Relaxed structures: In4SnTe5

Films of In4SnTe5 with (100) faces were cut to different thicknesses. Each has the bulk's composition, and bare surfaces. Indices refer to the conventional cell of the ordered crystal (I4/mmm). On the cubic axes of the simpler crystal in which In and Sn aren't told apart, (100) is of the type {110}. The in-plane lattice was held at the bulk's, and all atoms relaxed.

In4SnTe5 (I4/mmm), relaxed in PBEsol:
{"group": "I4/mmm", "cell": {"a": 4.378, "c": 30.901}, "sites": [["In", "4e", 0, 0, 0.2], ["In", "4e", 0, 0, 0.3999], ["Sn", "2a", 0, 0, 0], ["Te", "2b", 0, 0, 0.5], ["Te", "4e", 0, 0, 0.1004], ["Te", "4e", 0, 0, 0.2999]]}

The (100) surface of In4SnTe5 (I4/mmm), 4.4 Å film, relaxed in r2SCAN:
20
Lattice="31.3839 0 0 0 4.4233 0 0 0 15.1889" pbc="T T F"
Te 7.127 2.212 5.861
Te 24.257 2.212 5.861
Te 0 2.212 6.061
In 3.323 2.212 6.173
In 28.061 2.212 6.173
Te 12.041 2.212 6.818
Te 19.343 2.212 6.818
Sn 15.692 2.212 7.237
In 6.288 0 7.519
In 25.096 0 7.519
In 9.404 2.212 7.67
In 21.98 2.212 7.67
Sn 0 0 7.952
Te 3.651 0 8.371
Te 27.733 0 8.371
In 12.369 0 9.016
In 19.015 0 9.016
Te 15.692 0 9.128
Te 8.565 0 9.328
Te 22.818 0 9.328

The (100) surface of In4SnTe5 (I4/mmm), 4.4 Å film, relaxed in PBEsol:
20
Lattice="30.9018 0 0 0 4.3783 0 0 0 15.1889" pbc="T T F"
Te 6.847 2.189 5.927
Te 24.055 2.189 5.927
Te 0 2.189 6.124
In 3.253 2.189 6.4
In 27.648 2.189 6.4
Te 11.934 2.189 6.627
Te 18.968 2.189 6.627
Sn 15.451 2.189 7.155
In 9.285 2.189 7.522
In 21.617 2.189 7.522
In 6.166 0 7.667
In 24.736 0 7.667
Sn 0 0 8.034
Te 3.517 0 8.562
Te 27.385 0 8.562
In 12.198 0 8.789
In 18.704 0 8.789
Te 15.451 0 9.065
Te 8.604 0 9.261
Te 22.298 0 9.261

The (100) surface of In4SnTe5 (I4/mmm), 6.6 Å film, relaxed in r2SCAN:
30
Lattice="31.3839 0 0 0 4.4233 0 0 0 17.3777" pbc="T T F"
Te 0 2.212 6.344
In 9.329 2.212 6.427
In 22.055 2.212 6.427
Sn 15.692 2.212 6.532
In 2.97 2.212 6.617
Te 5.885 2.212 6.603
Te 25.499 2.212 6.603
In 28.414 2.212 6.617
Te 12.571 2.212 6.681
Te 18.813 2.212 6.681
Sn 0 0 8.689
Te 3.032 0 8.689
In 6.156 0 8.689
Te 9.132 0 8.689
In 12.545 0 8.689
Te 15.692 0 8.689
In 18.839 0 8.689
Te 22.252 0 8.689
In 25.228 0 8.689
Te 28.352 0 8.689
Te 12.571 2.212 10.696
Te 18.813 2.212 10.696
In 2.97 2.212 10.76
Te 5.885 2.212 10.774
Sn 15.692 2.212 10.846
Te 25.499 2.212 10.774
In 28.414 2.212 10.76
Te 0 2.212 11.034
In 9.329 2.212 10.95
In 22.055 2.212 10.95

The (100) surface of In4SnTe5 (I4/mmm), 6.6 Å film, relaxed in PBEsol:
30
Lattice="30.9018 0 0 0 4.3783 0 0 0 17.3777" pbc="T T F"
Te 0 2.189 6.389
In 9.167 2.189 6.514
In 21.735 2.189 6.514
In 2.965 2.189 6.633
Te 5.887 2.189 6.577
Sn 15.451 2.189 6.578
Te 25.014 2.189 6.577
In 27.937 2.189 6.633
Te 12.367 2.189 6.668
Te 18.535 2.189 6.668
Sn 0 0 8.689
Te 3.016 0 8.689
In 6.058 0 8.689
Te 9.077 0 8.689
In 12.276 0 8.689
Te 15.451 0 8.689
In 18.626 0 8.689
Te 21.825 0 8.689
In 24.843 0 8.689
Te 27.886 0 8.689
In 2.965 2.189 10.745
Te 12.367 2.189 10.71
Te 18.535 2.189 10.71
In 27.937 2.189 10.745
Te 5.887 2.189 10.8
Sn 15.451 2.189 10.8
Te 25.014 2.189 10.8
In 9.167 2.189 10.864
In 21.735 2.189 10.864
Te 0 2.189 10.989

The (100) surface of In4SnTe5 (I4/mmm), 8.8 Å film, relaxed in r2SCAN:
40
Lattice="31.3839 0 0 0 4.4233 0 0 0 19.5666" pbc="T T F"
Te 0 2.212 5.926
In 3.227 2.212 6.041
In 28.157 2.212 6.041
Te 7.009 2.212 6.075
Te 24.374 2.212 6.075
Te 12.467 2.212 6.689
Te 18.917 2.212 6.689
Sn 15.692 2.212 6.939
In 9.624 2.212 7.248
In 21.76 2.212 7.248
Sn 0 0 7.867
In 6.363 0 7.982
In 25.021 0 7.982
Te 3.282 0 8.289
Te 28.102 0 8.289
In 12.476 0 8.827
In 18.908 0 8.827
Te 15.692 0 8.907
Te 9.43 0 9.104
Te 21.954 0 9.104
Te 6.262 2.212 10.462
Te 25.122 2.212 10.462
Te 0 2.212 10.66
In 3.216 2.212 10.739
In 28.167 2.212 10.739
Te 12.41 2.212 11.277
Te 18.974 2.212 11.277
In 9.329 2.212 11.584
In 22.055 2.212 11.584
Sn 15.692 2.212 11.699
In 6.068 0 12.319
In 25.316 0 12.319
Sn 0 0 12.628
Te 3.225 0 12.878
Te 28.159 0 12.878
Te 8.683 0 13.491
In 12.465 0 13.526
In 18.919 0 13.526
Te 22.701 0 13.491
Te 15.692 0 13.64

The (100) surface of In4SnTe5 (I4/mmm), 8.8 Å film, relaxed in PBEsol:
40
Lattice="30.9018 0 0 0 4.3783 0 0 0 19.5666" pbc="T T F"
Te 0 2.189 6.108
Te 6.657 2.189 6.148
Te 24.245 2.189 6.148
In 3.181 2.189 6.35
In 27.721 2.189 6.35
Te 12.29 2.189 6.541
Te 18.611 2.189 6.541
Sn 15.451 2.189 6.887
In 9.404 2.189 7.12
In 21.498 2.189 7.12
Sn 0 0 8.073
In 6.215 0 8.089
In 24.687 0 8.089
Te 3.199 0 8.527
Te 27.703 0 8.527
In 12.277 0 8.635
In 18.625 0 8.635
Te 15.451 0 8.863
Te 9.241 0 9.024
Te 21.661 0 9.024
Te 6.21 2.189 10.542
Te 24.691 2.189 10.542
Te 0 2.189 10.704
In 3.174 2.189 10.931
In 27.728 2.189 10.931
Te 12.252 2.189 11.04
Te 18.65 2.189 11.04
In 9.236 2.189 11.478
Sn 15.451 2.189 11.493
In 21.666 2.189 11.478
In 6.047 0 12.447
In 24.855 0 12.447
Sn 0 0 12.679
Te 3.16 0 13.026
Te 27.741 0 13.026
In 12.27 0 13.217
In 18.632 0 13.217
Te 8.794 0 13.419
Te 22.108 0 13.419
Te 15.451 0 13.459
